Monoclinic Cs3RbFe2O5 from first principles

The starting structure is that of Cs4Fe2O5 (C2/c), with the Cs on one of its sites replaced by Rb.

Method
VASP relaxed the atoms and the lattice in PBE+U, with PBE PAW potentials (O, Fe_pv, Rb_sv, Cs_sv), a 520 eV cutoff, Gaussian smearing of 0.05 eV, U = 5.3 eV on Fe d and 4×4×3 k-points along the computed cell's own vectors. r2SCAN was run once at that geometry, with no U, from the same starting spins. The spins are collinear and spin–orbit coupling is left out, so no moment has an orbital part. An atom's moment is the part within a sphere round it, so the atoms' moments needn't add up to the cell's. In a test, such moments on V to Ni lay typically 0.2 to 0.4 μB from measured ordered moments. In a test, a search of spin orders like the one below ended with antiparallel spins for three in four known antiferromagnets, and with parallel ones for seven in eight ferromagnets.

Computing times, on virtual CPUs of a shared Intel Xeon server
Method | k-points | Work | Runs | Total CPU time
PBE+U (VASP) | 4×4×3 | 1 cell of 22 atoms, relaxed | 6 | 7.9 h
r2SCAN (VASP) | 4×4×3 | 1 cell of 22 atoms, fixed geometry | 1 | 2.2 h
A total includes any relaxation, mostly from another method's geometry, and further runs for band edges, spin states, other properties or references, whose cells and meshes can differ.

The PBE+U formation energy is against the pure elements, each relaxed by the same method but with no U on Fe. It includes the fitted corrections of Wang et al. (2021) that the Materials Project uses: −0.687 eV for each O and −2.256 eV for each Fe. In a test on known compounds, such values lay typically 0.05 eV per atom from measured enthalpies, and over 0.18 in one case of ten. It doesn't show whether the crystal is stable against other compounds.

Results
Net spin moment of the 22-atom cell: PBE+U gives 0.00 μB, r2SCAN gives 0.00 μB
Formation energy: PBE+U gives −1.660 eV/atom
Volume: PBE+U gives 23.13 Å³ per atom

In PBE+U the state given has antiparallel spins that cancel, and a gap at the computed k-points. Its spins started with sizes of 5 μB on Fe. The crystal was first relaxed from a start with parallel spins, and two other patterns of signs were then tried at that geometry. The lower lay 107 meV per atom of Fe below the first state, so it was relaxed in its turn and is the one given. The first had parallel spins, with a net moment of 20.00 μB for this cell. An order that wasn't tried may lie lower. The relaxation kept the symmetry of the atoms and their starting spins. Any distortions of under 0.02 Å were then averaged out.

Structure
The crystal is monoclinic (C2/c). Its 22-atom cell in JSON:
{"lattice_angstrom": [[3.7136, -9.111, 0.0118], [3.7136, 9.111, 0.0118], [-2.1902, 0.0, 7.5134]], "species": ["O", "O", "O", "O", "O", "O", "O", "O", "O", "O", "Fe", "Fe", "Fe", "Fe", "Rb", "Rb", "Cs", "Cs", "Cs", "Cs", "Cs", "Cs"], "fractional": [[0.281, 0.9738, 0.6481], [0.0262, 0.719, 0.8519], [0.719, 0.0262, 0.3519], [0.9738, 0.281, 0.1481], [0.5, 0.0, 0.0], [0.0, 0.5, 0.5], [0.657, 0.8143, 0.967], [0.1857, 0.343, 0.533], [0.343, 0.1857, 0.033], [0.8143, 0.657, 0.467], [0.3043, 0.9879, 0.9024], [0.0121, 0.6957, 0.5976], [0.6957, 0.0121, 0.0976], [0.9879, 0.3043, 0.4024], [0.9894, 0.0106, 0.75], [0.0106, 0.9894, 0.25], [0.5341, 0.4659, 0.75], [0.4659, 0.5341, 0.25], [0.4862, 0.84, 0.6198], [0.16, 0.5138, 0.8802], [0.5138, 0.16, 0.3802], [0.84, 0.4862, 0.1198]]}

Spin moments in μB, in the same order of atoms:
PBE+U: 0.00 0.00 0.00 0.00 0.00 0.00 −0.20 0.20 0.20 −0.20 4.11 −4.11 −4.11 4.11 0.00 0.00 0.00 0.00 0.00 0.00 0.00 0.00
r2SCAN: 0.00 0.00 0.00 0.00 0.00 0.00 −0.26 0.26 0.26 −0.26 3.85 −3.85 −3.85 3.85 0.00 0.00 0.00 0.00 0.00 0.00 0.00 0.00